Relaxed structures: InScO3

Films of InScO3 with (11-20) faces were cut to different thicknesses. Each has the bulk's composition, and bare surfaces. The in-plane lattice was held at the bulk's, and all atoms relaxed.

InScO3 (R3c), relaxed in PBE (Quantum ESPRESSO):
{"group": "R3c", "cell": {"a": 5.454, "c": 14.599}, "sites": [["In", "6a", 0, 0, 0.1411], ["O", "18b", 0.0424, 0.3593, 0.4182], ["Sc", "6a", 0, 0, 0.3543]]}
